Relaxed structures: NiCu

In NiCu, one Cu atom in 16 was replaced by Mn, Mo or Pt. All runs used one cell of 32 atoms, in which the atoms and the lattice relaxed.

NiCu (P4/mmm), relaxed in LAK (VASP):
{"group": "P4/mmm", "cell": {"a": 2.511, "c": 3.649}, "sites": [["Cu", "1a", 0, 0, 0], ["Ni", "1d", 0.5, 0.5, 0.5]]}

Mn substituting for Cu in NiCu (P4/mmm), 1 in 16, spin-polarized, relaxed in PBE (Quantum ESPRESSO):
{"group": "I4/mmm", "cell": {"a": 10.078, "c": 7.14}, "sites": [["Cu", "2b", 0, 0, 0.5], ["Cu", "4c", 0, 0.5, 0], ["Cu", "8h", 0.2499, 0.2499, 0], ["Cu", "8i", 0, 0.2522, 0], ["Cu", "8j", 0, 0.2497, 0.5], ["Mn", "2a", 0, 0, 0], ["Ni", "16k", 0.1251, 0.3749, 0.25], ["Ni", "16m", 0.1247, 0.1247, 0.2482]]}

Mo substituting for Cu in NiCu (P4/mmm), 1 in 16, relaxed in PBE (Quantum ESPRESSO):
{"group": "I4/mmm", "cell": {"a": 10.161, "c": 7.082}, "sites": [["Cu", "2b", 0, 0, 0.5], ["Cu", "4c", 0, 0.5, 0], ["Cu", "8h", 0.2499, 0.2499, 0.5], ["Cu", "8i", 0, 0.2555, 0], ["Cu", "8j", 0, 0.2495, 0.5], ["Mo", "2a", 0, 0, 0], ["Ni", "16k", 0.125, 0.375, 0.25], ["Ni", "16m", 0.1251, 0.1251, 0.2463]]}

Pt substituting for Cu in NiCu (P4/mmm), 1 in 16, spin-polarized, relaxed in PBE (Quantum ESPRESSO):
{"group": "I4/mmm", "cell": {"a": 10.074, "c": 7.222}, "sites": [["Cu", "2b", 0, 0, 0.5], ["Cu", "4c", 0, 0.5, 0], ["Cu", "8h", 0.2499, 0.2499, 0.5], ["Cu", "8i", 0, 0.2541, 0], ["Cu", "8j", 0, 0.2507, 0.5], ["Ni", "16k", 0.1247, 0.3753, 0.25], ["Ni", "16m", 0.1266, 0.1266, 0.2522], ["Pt", "2a", 0, 0, 0]]}

Pt substituting for Cu in NiCu (P4/mmm), 1 in 16, spin-polarized, relaxed in LAK (VASP) (doubtful):
{"group": "I4/mmm", "cell": {"a": 10.163, "c": 7.342}, "sites": [["Cu", "2b", 0, 0, 0.5], ["Cu", "4c", 0, 0.5, 0], ["Cu", "8h", 0.2499, 0.2499, 0], ["Cu", "8i", 0, 0.2538, 0], ["Cu", "8j", 0, 0.2506, 0.5], ["Ni", "16k", 0.1242, 0.3758, 0.25], ["Ni", "16m", 0.1267, 0.1267, 0.253], ["Pt", "2a", 0, 0, 0]]}
